Al5As4Sb (R-3m)

This crystal was modelled from In5As4Sb (R-3m; itself made from InAs by substitution) by replacing In by Al.

Method
We optimised the atoms and lattice with plane-wave r2SCAN in VASP, keeping the symmetry. For comparison we relaxed it with the machine-learned potential PET-OMAD-S.

Computing times, on virtual CPUs of a shared Intel Xeon server
Method | k-points | One run
r2SCAN (VASP) | 9×9×9 | 3.9 min on 2 CPUs
MS-B86bl (VASP) | 9×9×9 | 4.2 min on 2 CPUs
HSE06 (VASP) | 8×8×8 | 33 min on 16 CPUs
PET-OMAD-S | n/a | under 1 s on 1 CPU
One run is the wall time to compute the 10-atom cell from scratch, at fixed geometry with those k-points, plus any analysis of its bands, orbitals and charges, which differs between methods. HSE06 (VASP) takes its exact exchange from every second k-point along each axis.

In a related crystal, the density of states at E_F still moved on a denser k-mesh. The density of states is a broadened average over interpolated bands, and can be 20% or more from the value at the Fermi level itself.

Structure
The crystal is trigonal (R-3m). Its primitive cell in extended XYZ format, in Å:
10
Lattice="-3.747 0 0 1.8735 -3.245 0 1.8735 1.0817 15.8654" pbc="T T T"
As 0 -2.163 11.268
As 0 0 4.597
As 0 -2.163 1.525
As 0 0 14.34
Al 0 0 9.919
Al 0 -2.163 5.946
Al -1.873 -1.082 2.963
Al 0 0 0
Al 1.873 -1.082 12.903
Sb 1.873 -1.082 7.933

Stability
At 0 K, PET-OMAD-S finds it unstable, with imaginary vibration in a supercell of 40 atoms (down to 41i cm⁻¹).

Properties
Formation energy (eV/atom): r2SCAN gives −0.214, PET-OMAD-S gives −0.183
Volume per atom (Å³): r2SCAN gives 19.29, PET-OMAD-S gives 18.99
Bulk modulus (GPa): PET-OMAD-S gives 75
Density of states at E_F (states/eV per atom): r2SCAN gives 0.26

It has no band gap in r2SCAN, and the states at the Fermi level are mainly As p and Sb p. It has none in HSE06 either.